Computed properties of LiC2S2 (C2/m)

LiC2S2 was modelled from LiC2O2 (C2/m) by replacing O by S.

How was it computed?
Structure relaxed by PBEsol in the program VASP. Also run on that structure: G0W0@r2SCAN (VASP). Relaxed separately: the machine-learned potential MACE-MPA-0.

Computing times, on virtual CPUs of a shared Intel Xeon server
Method | k-points | One run
PBEsol (VASP) | 4×4×6 | 1.9 min on 1 CPU
r2SCAN (VASP) | 4×4×6 | 3.6 min on 1 CPU
HSE06 (VASP) | 3×3×4 | 5.2 min on 16 CPUs
G0W0@r2SCAN (VASP) | 3×3×4 | 16 min on 16 CPUs
evGW0@r2SCAN (VASP) | 2×2×3 | 9.6 min on 16 CPUs
MACE-MPA-0 | n/a | under 1 s on 1 CPU
One run is the wall time to compute the 10-atom cell from scratch, at fixed geometry with those k-points, plus any analysis of its bands, orbitals and charges, which differs between methods. Semilocal runs correct the energies, forces and stresses of HSE06 (VASP) for a coarse k-mesh, and a single run's time leaves them out.

The cell's proportions changed by 47% as it relaxed. The G0W0@r2SCAN k-mesh misses a band edge, which was reached by a step of 0.19 eV along the PBEsol bands. The formation energy's elemental references include diamond-cubic C and the S8 molecule.

Where are the atoms?
{"space_group": "C2/m (No. 12)", "abc_angstrom": [7.106, 10.713, 4.773], "angles": [90, 99.3, 90], "sites": [["Li", "4g", 0, 0.1818, 0], ["C", "4h", 0, 0.4038, 0.5], ["C", "4i", 0.3988, 0, 0.3194], ["S", "4h", 0, 0.2494, 0.5], ["S", "4i", 0.2316, 0, 0.0338]]}

What does the calculation predict?
Property | PBEsol | G0W0@r2SCAN | MACE-MPA-0
Band gap (eV) | 0.76 | 2.06 | n/a
Formation energy (eV/atom) | −0.077 | n/a | −0.172
Volume per atom (Å³) | 17.93 | n/a | 19.67
Mean static permittivity | 10.0 | n/a | n/a

In PBEsol the gap is indirect; the valence edge is mainly S p; the conduction edge is mainly C p. The self-consistent evGW0@r2SCAN in the program VASP gives a band gap of 2.32 eV. Local-orbital BLYP+D3 in the program SIESTA disagrees on the formation energy, giving −0.318 eV/atom.

What is known of its stability?
At 0 K, PBEsol finds no imaginary vibration at the zone centre, though MACE-MPA-0 finds almost no stiffness against one strain.